Relaxed structures: HfZrO4

One point defect at a time was put into HfZrO4: O vacancy (site 2 of 4); Hf-on-Zr antisite. The perfect cell has 24 atoms. Its lattice was held, and the atoms relaxed.

A neutral O vacancy (site 2 of 4) in HfZrO4 (P21/m), 24-atom cell, relaxed in PBE (VASP):
23
Lattice="-5.2538 3.6071 0.0001 5.2538 3.6071 -0.0001 0.0001 -3.6071 -7.2089" pbc="T T T"
O 0.298 -0.95 -6.43
O 0.298 2.753 -6.43
O -2.33 -0.865 -6.317
O 2.924 -0.938 -6.317
Hf -3.898 0.902 -6.296
Hf 1.26 0.902 -6.339
O -0.279 0.902 -4.615
O 2.327 0.902 -4.561
Zr -1.348 -0.907 -4.51
O -2.922 0.902 -4.467
Zr -1.348 2.711 -4.51
O -0.274 4.509 -4.462
Zr 1.331 0.902 -2.688
O -2.329 2.713 -2.692
O 2.925 2.698 -2.692
Zr 1.298 4.509 -2.657
O 0.274 -0.877 -2.598
O 0.274 2.68 -2.598
Hf -1.264 2.632 -0.901
Hf 3.99 2.779 -0.901
O -3.021 4.509 -0.896
O -0.305 4.509 -0.875
O 2.419 4.509 -0.873

A neutral Hf-on-Zr antisite in HfZrO4 (P21/m), 24-atom cell, relaxed in PBE (VASP):
24
Lattice="-5.2538 3.6071 0.0001 5.2538 3.6071 -0.0001 0.0001 -3.6071 -7.2089" pbc="T T T"
O -2.337 -0.901 -6.319
O 0.302 -0.902 -6.328
O 2.917 -0.902 -6.319
Hf -3.944 0.902 -6.311
Hf 1.308 0.902 -6.319
O 0.302 2.706 -6.328
Zr -1.32 -0.903 -4.509
O -2.936 0.902 -4.508
O -0.289 0.902 -4.517
O 2.327 0.902 -4.514
Zr -1.32 2.707 -4.509
O -0.284 4.509 -4.517
O 0.295 -0.915 -2.683
Zr 1.311 0.902 -2.696
O -2.331 2.689 -2.692
O 0.295 2.718 -2.683
O 2.923 2.721 -2.692
Hf 1.324 4.509 -2.696
O -0.303 0.902 -0.892
Hf -1.305 2.707 -0.897
Hf 3.948 2.704 -0.897
O -2.914 4.509 -0.893
O -0.298 4.509 -0.889
O 2.329 4.509 -0.898
